Relaxed structures: SbAsO3

In SbAsO3, one Sb atom in 8 was replaced by Si, Zn or Pb. All runs used one cell of 40 atoms, in which the atoms and the lattice relaxed.

SbAsO3 (P21/c), relaxed in r2SCAN+D3(BJ):
{"group": "P2_1/c", "cell": {"a": 4.569, "b": 13.044, "c": 6.752, "beta": 127.23}, "sites": [["As", "4e", 0.28, 0.0947, 0.7442], ["O", "4e", 0.0146, 0.5941, 0.6656], ["O", "4e", 0.1371, 0.2103, 0.5693], ["O", "4e", 0.3453, 0.6398, 0.454], ["Sb", "4e", 0.1816, 0.1447, 0.1753]]}

SbAsO3 (P21/c), relaxed in rVV10:
{"group": "P2_1/c", "cell": {"a": 4.576, "b": 13.102, "c": 6.816, "beta": 126.69}, "sites": [["As", "4e", 0.2643, 0.0909, 0.7309], ["O", "4e", 0.0428, 0.5899, 0.6816], ["O", "4e", 0.1155, 0.2077, 0.549], ["O", "4e", 0.3676, 0.6377, 0.4629], ["Sb", "4e", 0.169, 0.1454, 0.1637]]}

SbAsO3 (P21/c), relaxed in HSE06+D3(BJ):
{"group": "P2_1/c", "cell": {"a": 4.512, "b": 12.911, "c": 6.669, "beta": 127.03}, "sites": [["As", "4e", 0.2223, 0.5936, 0.7612], ["O", "4e", 0.1513, 0.1381, 0.0437], ["O", "4e", 0.3638, 0.7106, 0.9339], ["O", "4e", 0.4806, 0.092, 0.8298], ["Sb", "4e", 0.3174, 0.6436, 0.3264]]}

Si substituting for Sb in SbAsO3 (P21/c), 1 in 8, spin-polarized, relaxed in r2SCAN+D3(BJ):
40
Lattice="4.1076 0.0142 -5.3564 5.0906 0.0131 5.376 -4.6384 -13.0299 -0.0046" pbc="T T T"
O 3.489 -1.362 -4.395
O 2.66 -7.698 -3.571
Sb 1.928 -4.632 -3.611
O 1.599 -2.76 -3.028
O 3.798 -4.63 -2.89
O 0.255 -8.369 -2.451
O 2.458 -10.236 -2.294
O 1.406 -5.351 -1.806
Sb 2.129 -8.349 -1.748
As 2.289 -11.775 -1.436
As -2.257 -11.762 -1.305
As -0.312 -5.329 -1.333
As 4.314 -5.222 -1.281
O 0.619 -11.722 -0.886
Sb 4.495 -1.824 -0.911
O -0.368 -3.818 -0.409
O 4.273 -3.714 -0.334
O 1.759 -1.859 -0.219
O 6.363 -1.731 -0.204
O 2.894 -11.251 0.203
O -1.738 -11.082 0.25
O 4.863 -9.417 0.418
O 0.399 -9.201 0.417
Si 4.498 -11.018 0.536
O 3.944 -1.125 0.888
Sb 0.106 -11.093 0.959
As 4.83 -7.848 1.3
As 0.28 -7.691 1.343
As 2.228 -1.2 1.378
As 6.875 -1.222 1.439
Sb 2.424 -4.586 1.742
O 3.131 -7.795 1.796
O 2.254 -2.703 2.342
O 4.305 -4.753 2.41
O 0.74 -8.256 2.981
O 2.745 -10.29 3.084
Sb 2.625 -8.4 3.643
O 1.912 -5.255 3.568
Sb 4.968 -1.897 4.47
O 1.106 -11.814 4.619

Si substituting for Sb in SbAsO3 (P21/c), 1 in 8, spin-polarized, relaxed in rVV10:
40
Lattice="4.1095 0.0125 -5.4332 5.1092 0.0225 5.4655 -4.6594 -13.0847 -0.0234" pbc="T T T"
O 3.558 -1.342 -4.375
O 2.587 -7.684 -3.721
Sb 1.931 -4.645 -3.61
O 1.599 -2.74 -2.974
O 3.863 -4.678 -2.89
O 0.182 -8.407 -2.537
O 2.476 -10.315 -2.43
Sb 2.119 -8.394 -1.837
O 1.465 -5.432 -1.753
As 2.261 -11.878 -1.536
As -2.278 -11.836 -1.403
As -0.306 -5.406 -1.296
As 4.344 -5.283 -1.227
O 0.549 -11.802 -0.997
Sb 4.515 -1.827 -0.866
O -0.365 -3.875 -0.32
O 4.297 -3.749 -0.234
O 1.823 -1.847 -0.187
O 6.439 -1.69 -0.161
O 2.841 -11.346 0.171
O -1.802 -11.113 0.193
O 4.822 -9.451 0.308
O 0.404 -9.196 0.325
Si 4.469 -11.075 0.479
Sb 0.089 -11.123 0.912
O 4.005 -1.05 0.976
As 4.812 -7.855 1.254
As 0.255 -7.66 1.287
As 6.92 -1.169 1.537
As 2.239 -1.149 1.456
O 3.071 -7.764 1.746
Sb 2.443 -4.585 1.822
O 4.381 -4.798 2.482
O 2.282 -2.67 2.478
O 2.699 -10.346 3.02
O 0.67 -8.222 2.989
Sb 2.608 -8.429 3.645
O 1.988 -5.314 3.704
O 1.05 -11.914 4.62
Sb 4.992 -1.91 4.593

Si substituting for Sb in SbAsO3 (P21/c), 1 in 8, spin-polarized, relaxed in HSE06+D3(BJ):
40
Lattice="4.0525 0.0163 -5.2978 5.0387 0.0137 5.3297 -4.5885 -12.9179 -0.0086" pbc="T T T"
O 3.446 -1.321 -4.324
O 2.62 -7.605 -3.551
Sb 1.888 -4.604 -3.562
O 1.569 -2.74 -2.981
O 3.753 -4.613 -2.844
O 0.241 -8.272 -2.436
O 2.429 -10.141 -2.279
O 1.389 -5.324 -1.759
Sb 2.11 -8.262 -1.732
As 2.265 -11.682 -1.444
As -2.22 -11.667 -1.326
As -0.323 -5.294 -1.29
As 4.251 -5.19 -1.234
O 0.601 -11.642 -0.896
Sb 4.429 -1.799 -0.884
O -0.377 -3.781 -0.387
O 4.214 -3.681 -0.308
O 1.742 -1.822 -0.203
O 6.292 -1.695 -0.18
O 2.852 -11.176 0.196
O -1.728 -11.006 0.236
O 4.804 -9.335 0.407
O 0.4 -9.124 0.4
Si 4.452 -10.934 0.527
Sb 0.108 -11.006 0.946
O 3.899 -1.096 0.911
As 4.784 -7.766 1.267
As 0.287 -7.612 1.305
As 2.19 -1.181 1.398
As 6.786 -1.199 1.462
Sb 2.388 -4.561 1.737
O 3.093 -7.694 1.761
O 2.219 -2.688 2.338
O 4.262 -4.732 2.406
O 0.731 -8.164 2.943
O 2.735 -10.192 3.036
Sb 2.612 -8.314 3.601
O 1.897 -5.237 3.559
Sb 4.905 -1.869 4.441
O 1.095 -11.724 4.539

Zn substituting for Sb in SbAsO3 (P21/c), 1 in 8, spin-polarized, relaxed in r2SCAN+D3(BJ):
40
Lattice="4.0717 0.0408 -5.3115 5.1384 -0.023 5.398 -4.6315 -12.9488 0.0347" pbc="T T T"
O 3.484 -1.221 -4.294
O 2.701 -7.627 -3.461
Sb 1.941 -4.557 -3.519
O 1.627 -2.676 -2.942
O 3.811 -4.569 -2.795
O 0.263 -8.196 -2.383
O 2.364 -10.211 -2.235
Sb 2.108 -8.323 -1.67
O 1.413 -5.237 -1.703
As 2.174 -11.775 -1.409
As -2.407 -11.685 -1.217
As -0.304 -5.235 -1.233
As 4.306 -5.223 -1.207
O 0.442 -11.774 -0.971
Sb 4.514 -1.829 -0.784
O -0.372 -3.723 -0.308
O 4.342 -3.735 -0.226
O 1.789 -1.811 -0.148
O 6.384 -1.648 -0.07
O -1.788 -11.277 0.343
O 2.541 -11.286 0.275
O 0.301 -9.227 0.358
O 5.292 -9.09 0.419
Zn 4.241 -10.588 0.455
Sb 0.181 -11.133 0.928
O 3.967 -1.188 1.034
As 0.329 -7.741 1.344
As 4.984 -7.649 1.357
As 2.238 -1.2 1.479
As 6.928 -1.167 1.569
O 3.243 -7.886 1.722
Sb 2.482 -4.584 1.816
O 2.218 -2.718 2.43
O 4.343 -4.685 2.541
O 0.859 -8.404 2.919
O 2.978 -10.338 3.135
Sb 2.737 -8.378 3.609
O 1.941 -5.34 3.602
O 1.072 -11.866 4.513
Sb 5.045 -1.843 4.552

Zn substituting for Sb in SbAsO3 (P21/c), 1 in 8, spin-polarized, relaxed in rVV10:
40
Lattice="4.0759 0.0147 -5.3921 5.1578 -0.0016 5.491 -4.6359 -13.0109 -0.0286" pbc="T T T"
O 3.565 -1.218 -4.317
O 2.643 -7.611 -3.612
Sb 1.953 -4.584 -3.541
O 1.637 -2.663 -2.919
O 3.884 -4.625 -2.822
O 0.202 -8.206 -2.475
O 2.364 -10.295 -2.385
Sb 2.103 -8.375 -1.768
O 1.482 -5.314 -1.665
As 2.167 -11.883 -1.507
As -2.422 -11.812 -1.387
As -0.286 -5.321 -1.211
As 4.333 -5.303 -1.18
O 0.396 -11.884 -1.064
Sb 4.543 -1.855 -0.777
O -0.373 -3.779 -0.253
O 4.363 -3.792 -0.151
O 1.866 -1.815 -0.145
O 6.475 -1.651 -0.07
O 2.538 -11.392 0.22
O -1.884 -11.338 0.248
O 0.28 -9.234 0.251
O 5.296 -9.12 0.342
Zn 4.264 -10.67 0.399
Sb 0.106 -11.175 0.872
O 4.048 -1.128 1.086
As 0.314 -7.724 1.281
As 4.983 -7.639 1.299
As 2.269 -1.159 1.524
As 6.983 -1.121 1.614
O 3.194 -7.834 1.658
Sb 2.505 -4.598 1.877
O 2.266 -2.694 2.537
O 4.425 -4.752 2.593
O 0.796 -8.399 2.912
O 2.983 -10.393 3.037
Sb 2.737 -8.418 3.595
O 2.013 -5.405 3.721
O 1.021 -11.934 4.436
Sb 5.083 -1.846 4.642

Zn substituting for Sb in SbAsO3 (P21/c), 1 in 8, spin-polarized, relaxed in HSE06+D3(BJ):
40
Lattice="4.0195 0.0344 -5.2583 5.0848 -0.0204 5.3534 -4.5728 -12.8514 0.0189" pbc="T T T"
O 3.453 -1.179 -4.25
Sb 1.913 -4.543 -3.487
O 2.664 -7.551 -3.449
O 1.62 -2.668 -2.913
O 3.779 -4.575 -2.768
O 0.249 -8.095 -2.37
O 2.317 -10.129 -2.232
Sb 2.088 -8.249 -1.663
O 1.408 -5.215 -1.669
As 2.143 -11.69 -1.423
As -2.37 -11.573 -1.228
As -0.3 -5.205 -1.198
As 4.249 -5.214 -1.176
O 0.418 -11.708 -0.983
Sb 4.461 -1.828 -0.773
O -0.368 -3.69 -0.296
O 4.295 -3.724 -0.217
O 1.783 -1.775 -0.15
O 6.324 -1.633 -0.065
O -1.779 -11.21 0.332
O 2.489 -11.208 0.259
O 0.302 -9.165 0.341
O 5.218 -9.019 0.416
Zn 4.213 -10.551 0.484
Sb 0.198 -11.06 0.914
O 3.936 -1.182 1.043
As 0.336 -7.674 1.302
As 4.938 -7.567 1.32
As 2.215 -1.199 1.484
As 6.848 -1.154 1.572
O 3.201 -7.761 1.698
Sb 2.452 -4.581 1.801
O 2.187 -2.722 2.408
O 4.305 -4.674 2.531
O 0.851 -8.322 2.878
O 2.975 -10.243 3.085
Sb 2.72 -8.278 3.57
O 1.929 -5.347 3.581
O 1.063 -11.79 4.411
Sb 4.989 -1.819 4.509

Pb substituting for Sb in SbAsO3 (P21/c), 1 in 8, spin-polarized, relaxed in r2SCAN+D3(BJ):
40
Lattice="4.0897 0.0238 -5.3901 5.0178 -0.0813 5.3741 -4.4726 -12.9402 0.123" pbc="T T T"
O 3.553 -1.168 -4.426
Pb -0.264 -11.016 -4.044
O 2.696 -7.708 -3.563
Sb 1.964 -4.575 -3.59
O 1.758 -2.678 -3.011
O 3.843 -4.653 -2.895
O 0.32 -8.302 -2.434
O 2.377 -10.276 -2.281
O 1.475 -5.218 -1.753
Sb 2.191 -8.381 -1.725
As 2.363 -11.768 -1.309
As 4.307 -5.282 -1.283
As -0.238 -5.215 -1.264
As -2.291 -11.671 -1.205
O 0.582 -11.84 -0.939
Sb 4.467 -1.883 -0.866
O 4.291 -3.789 -0.319
O -0.294 -3.729 -0.293
O 1.824 -1.79 -0.194
O 6.356 -1.767 -0.18
O 2.608 -11.155 0.333
O 5.034 -9.112 0.327
O -1.672 -11.302 0.36
O 0.365 -9.236 0.354
Sb 0.38 -11.134 0.945
O 4.002 -1.275 0.989
As 0.309 -7.742 1.323
As 4.891 -7.698 1.318
As 2.282 -1.227 1.449
As 6.872 -1.246 1.449
O 3.151 -7.789 1.801
Sb 2.427 -4.625 1.794
O 2.167 -2.742 2.381
O 4.299 -4.659 2.508
O 0.798 -8.37 2.931
O 2.876 -10.316 3.187
O 1.932 -5.345 3.61
Sb 2.651 -8.34 3.661
O 1.09 -12.016 4.503
Sb 4.956 -1.913 4.488

Pb substituting for Sb in SbAsO3 (P21/c), 1 in 8, spin-polarized, relaxed in rVV10:
40
Lattice="4.0945 -0.002 -5.4727 5.0352 -0.0697 5.4648 -4.4636 -12.9816 0.0736" pbc="T T T"
O 3.629 -1.148 -4.425
Pb -0.22 -11.04 -4.216
O 2.658 -7.677 -3.722
Sb 1.977 -4.597 -3.594
O 1.773 -2.659 -2.96
O 3.914 -4.701 -2.896
O 0.278 -8.326 -2.551
O 2.388 -10.357 -2.453
Sb 2.206 -8.429 -1.835
O 1.541 -5.307 -1.704
As 2.38 -11.863 -1.412
As -2.303 -11.815 -1.376
As 4.333 -5.364 -1.237
As -0.221 -5.294 -1.219
O 0.547 -11.942 -1.053
Sb 4.494 -1.919 -0.847
O 4.313 -3.854 -0.217
O -0.277 -3.787 -0.202
O 1.899 -1.794 -0.166
O 6.447 -1.781 -0.157
O 0.351 -9.229 0.228
O 5.034 -9.069 0.204
O -1.754 -11.356 0.256
O 2.607 -11.224 0.255
Sb 0.327 -11.165 0.869
O 4.091 -1.223 1.058
As 0.314 -7.715 1.25
As 4.899 -7.652 1.259
As 2.323 -1.183 1.517
As 6.915 -1.212 1.514
O 3.113 -7.727 1.737
Sb 2.447 -4.633 1.879
O 2.212 -2.71 2.514
O 4.377 -4.702 2.592
O 0.751 -8.376 2.906
O 2.865 -10.393 3.081
Sb 2.662 -8.397 3.644
O 2.002 -5.405 3.753
O 1.041 -12.12 4.436
Sb 4.989 -1.922 4.603

Pb substituting for Sb in SbAsO3 (P21/c), 1 in 8, spin-polarized, relaxed in HSE06+D3(BJ):
40
Lattice="4.0399 0.0164 -5.3473 4.9647 -0.0691 5.3373 -4.4282 -12.8382 0.097" pbc="T T T"
O 3.516 -1.168 -4.38
Pb -0.256 -10.935 -4.033
O 2.655 -7.635 -3.572
Sb 1.927 -4.562 -3.568
O 1.728 -2.677 -2.984
O 3.801 -4.652 -2.872
O 0.306 -8.213 -2.434
O 2.348 -10.189 -2.283
Sb 2.174 -8.299 -1.733
O 1.459 -5.219 -1.737
As 2.327 -11.685 -1.338
As 4.244 -5.26 -1.257
As -2.27 -11.55 -1.221
As -0.245 -5.197 -1.245
O 0.558 -11.754 -0.96
Sb 4.408 -1.867 -0.856
O 4.235 -3.765 -0.315
O -0.29 -3.712 -0.29
O 1.81 -1.763 -0.193
O 6.289 -1.746 -0.171
O -1.668 -11.2 0.337
O 2.569 -11.09 0.304
O 0.38 -9.159 0.334
O 4.968 -9.029 0.308
Sb 0.392 -11.049 0.92
O 3.962 -1.253 0.994
As 0.312 -7.66 1.276
As 4.842 -7.61 1.283
As 2.249 -1.215 1.451
As 6.788 -1.233 1.457
O 3.111 -7.666 1.768
Sb 2.386 -4.604 1.781
O 2.133 -2.729 2.365
O 4.252 -4.639 2.492
O 0.782 -8.26 2.89
O 2.844 -10.203 3.134
Sb 2.626 -8.226 3.621
O 1.912 -5.333 3.594
O 1.07 -11.92 4.417
Sb 4.892 -1.891 4.457
